Relaxed structures: In3GaS4

In In3GaS4, every S atom was replaced by P or Se. Each began in the structure of In3GaS4, and the atoms and the lattice relaxed within its symmetry.

In3GaSe4 (I422), held on the lattice of In3GaS4, relaxed in PBEsol (VASP):
{"group": "I422", "cell": {"a": 7.532, "c": 6.501}, "sites": [["Ga", "2b", 0, 0, 0.5], ["In", "2a", 0, 0, 0], ["In", "4c", 0, 0.5, 0], ["Se", "8j", 0.1907, 0.3093, 0.25]]}
